Relaxed structures: Mn3Sn

The outermost plane of Mn on both faces of a (0001) film of Mn3Sn was replaced by Ti, Fe or Ni. The film has 16 atoms in its cell. They relaxed, at the in-plane lattice that an earlier step gave it.

A (0001) film of Mn3Sn, about 8 Å thick, spin-polarized, relaxed in PBEsol:
16
Lattice="5.3663 0 0 -2.6831 4.6473 0 0 0 19.371" pbc="T T F"
Sn 2.683 1.549 6.227
Mn 0 1.502 6.569
Mn -1.383 3.897 6.569
Mn 1.383 3.897 6.569
Mn 1.211 0.699 8.6
Mn 4.155 0.699 8.6
Mn 2.683 3.249 8.6
Sn 0 3.098 8.732
Sn 2.683 1.549 10.639
Mn 0 1.398 10.771
Mn -1.472 3.948 10.771
Mn 1.472 3.948 10.771
Mn 1.3 0.751 12.802
Mn 4.066 0.751 12.802
Mn 2.683 3.146 12.802
Sn 0 3.098 13.144

A (0001) film of Mn3Sn, about 8 Å thick, with Ti for the outermost Mn, spin-polarized, relaxed in PBEsol:
16
Lattice="5.3663 0 0 -2.6831 4.6473 0 0 0 19.923" pbc="T T F"
Sn 2.683 1.549 6.005
Ti 0 1.54 6.769
Ti -1.349 3.877 6.769
Ti 1.349 3.877 6.769
Mn 1.256 0.725 8.724
Mn 4.111 0.725 8.724
Mn 2.683 3.198 8.724
Sn 0 3.098 9.127
Sn 2.683 1.549 10.796
Mn 0 1.45 11.199
Mn -1.428 3.922 11.199
Mn 1.428 3.922 11.199
Ti 1.334 0.77 13.154
Ti 4.032 0.77 13.154
Ti 2.683 3.107 13.154
Sn 0 3.098 13.918

A (0001) film of Mn3Sn, about 8 Å thick, with Fe for the outermost Mn, spin-polarized, relaxed in PBEsol:
16
Lattice="5.3663 0 0 -2.6831 4.6473 0 0 0 19.923" pbc="T T F"
Sn 2.683 1.549 6.576
Fe 0 1.386 6.896
Fe -1.483 3.954 6.896
Fe 1.483 3.954 6.896
Mn 1.223 0.706 8.908
Mn 4.143 0.706 8.908
Sn 0 3.098 8.927
Mn 2.683 3.235 8.908
Mn 0 1.412 11.015
Sn 2.683 1.549 10.996
Mn -1.46 3.941 11.015
Mn 1.46 3.941 11.015
Fe 1.2 0.693 13.027
Fe 4.166 0.693 13.027
Fe 2.683 3.261 13.027
Sn 0 3.098 13.347

A (0001) film of Mn3Sn, about 8 Å thick, with Ni for the outermost Mn, spin-polarized, relaxed in PBEsol:
16
Lattice="5.3663 0 0 -2.6831 4.6473 0 0 0 19.923" pbc="T T F"
Sn 2.683 1.549 6.52
Ni 0 1.463 6.864
Ni -1.416 3.916 6.864
Ni 1.416 3.916 6.864
Mn 1.271 0.734 8.853
Mn 4.095 0.734 8.853
Sn 0 3.098 8.89
Mn 2.683 3.179 8.853
Sn 2.683 1.549 11.033
Mn 0 1.468 11.07
Mn -1.412 3.913 11.07
Mn 1.412 3.913 11.07
Ni 1.267 0.732 13.059
Ni 4.099 0.732 13.059
Ni 2.683 3.184 13.059
Sn 0 3.098 13.403
